Relaxed structures: Mn2Fe2PdNi

In Mn2Fe2PdNi, every Ni atom was replaced by Co or Pt. Each began in the structure of Mn2Fe2PdNi, and the atoms and the lattice relaxed within its symmetry.

Mn2Fe2PdNi (P2/m), spin-polarized, relaxed in PBEsol (our DFT code) (doubtful):
{"group": "P2/m", "cell": {"a": 4.328, "b": 2.522, "c": 6.139, "beta": 90.07}, "sites": [["Fe", "2m", 0.3235, 0, 0.3507], ["Mn", "2n", 0.164, 0.5, 0.6557], ["Ni", "1a", 0, 0, 0], ["Pd", "1e", 0.5, 0.5, 0]]}

Mn2Fe2PdNi (P2/m), spin-polarized, relaxed in optPBE-vdW (VASP):
{"group": "P2/m", "cell": {"a": 4.628, "b": 2.715, "c": 6.3, "beta": 91.17}, "sites": [["Fe", "2m", 0.3324, 0, 0.6522], ["Mn", "2n", 0.1554, 0.5, 0.3245], ["Ni", "1a", 0, 0, 0], ["Pd", "1e", 0.5, 0.5, 0]]}

Mn2Fe2PdNi (P2/m), spin-polarized, relaxed in LDA (VASP):
{"group": "P2/m", "cell": {"a": 4.241, "b": 2.486, "c": 6.065, "beta": 90.49}, "sites": [["Fe", "2m", 0.3233, 0, 0.6472], ["Mn", "2n", 0.1598, 0.5, 0.3482], ["Ni", "1a", 0, 0, 0], ["Pd", "1e", 0.5, 0.5, 0]]}

Mn2Fe2PdNi (P2/m), spin-polarized, relaxed in HSE06 (our DFT code):
{"group": "P2/m", "cell": {"a": 4.809, "b": 2.754, "c": 6.412, "beta": 90.45}, "sites": [["Fe", "2m", 0.3374, 0, 0.3363], ["Mn", "2n", 0.1608, 0.5, 0.6747], ["Ni", "1a", 0, 0, 0], ["Pd", "1e", 0.5, 0.5, 0]]}

Mn2Fe2PdCo (P2/m), spin-polarized, relaxed in PBEsol (our DFT code) (doubtful):
{"group": "P2/m", "cell": {"a": 4.326, "b": 2.506, "c": 6.103, "beta": 90.0}, "sites": [["Co", "1a", 0, 0, 0], ["Fe", "2m", 0.3241, 0, 0.3505], ["Mn", "2n", 0.1582, 0.5, 0.6592], ["Pd", "1e", 0.5, 0.5, 0]]}

Mn2Fe2PdCo (P2/m), spin-polarized, relaxed in optPBE-vdW (VASP):
{"group": "P2/m", "cell": {"a": 4.678, "b": 2.671, "c": 6.249, "beta": 90.04}, "sites": [["Co", "1a", 0, 0, 0], ["Fe", "2m", 0.3317, 0, 0.6536], ["Mn", "2n", 0.1543, 0.5, 0.3246], ["Pd", "1e", 0.5, 0.5, 0]]}

Mn2Fe2PdPt (P2/m), spin-polarized, not the ground state, relaxed in PBEsol (our DFT code) (doubtful: two programs disagree under PBEsol):
{"group": "P2/m", "cell": {"a": 4.719, "b": 2.697, "c": 6.27, "beta": 90.67}, "sites": [["Fe", "2m", 0.3359, 0, 0.3471], ["Mn", "2n", 0.1636, 0.5, 0.6637], ["Pd", "1e", 0.5, 0.5, 0], ["Pt", "1a", 0, 0, 0]]}

Mn2Fe2PdPt (P2/m), spin-polarized, not the ground state, relaxed in optPBE-vdW (VASP):
{"group": "P2/m", "cell": {"a": 4.807, "b": 2.766, "c": 6.4, "beta": 90.34}, "sites": [["Fe", "2m", 0.3345, 0, 0.3477], ["Mn", "2n", 0.1651, 0.5, 0.6648], ["Pd", "1e", 0.5, 0.5, 0], ["Pt", "1a", 0, 0, 0]]}

Mn2Fe2PdPt (P2/m), spin-polarized, not the ground state, relaxed in HSE06 (our DFT code):
{"group": "P2/m", "cell": {"a": 4.933, "b": 2.808, "c": 6.426, "beta": 91.07}, "sites": [["Fe", "2m", 0.3398, 0, 0.3353], ["Mn", "2n", 0.1679, 0.5, 0.6695], ["Pd", "1e", 0.5, 0.5, 0], ["Pt", "1a", 0, 0, 0]]}

Mn2Fe2PdPt (P2/m), held on the lattice of Mn2Fe2PdNi, spin-polarized, relaxed in r2SCAN (our DFT code):
{"group": "P2/m", "cell": {"a": 4.645, "b": 2.701, "c": 6.32, "beta": 90.51}, "sites": [["Fe", "2m", 0.3344, 0, 0.656], ["Mn", "2n", 0.166, 0.5, 0.3352], ["Pd", "1e", 0.5, 0.5, 0], ["Pt", "1a", 0, 0, 0]]}

Mn2Fe2PdPt (P2/m), held on the lattice of Mn2Fe2PdNi, spin-polarized, relaxed in PBEsol (our DFT code) (doubtful):
{"group": "P2/m", "cell": {"a": 4.328, "b": 2.522, "c": 6.139, "beta": 90.08}, "sites": [["Fe", "2m", 0.33, 0, 0.3533], ["Mn", "2n", 0.1653, 0.5, 0.6453], ["Pd", "1e", 0.5, 0.5, 0], ["Pt", "1a", 0, 0, 0]]}

Mn2Fe2PdPt (P2/m), held on the lattice of Mn2Fe2PdNi, spin-polarized, relaxed in optPBE-vdW (VASP):
{"group": "P2/m", "cell": {"a": 4.63, "b": 2.714, "c": 6.302, "beta": 91.12}, "sites": [["Fe", "2m", 0.3352, 0, 0.6524], ["Mn", "2n", 0.164, 0.5, 0.3376], ["Pd", "1e", 0.5, 0.5, 0], ["Pt", "1a", 0, 0, 0]]}
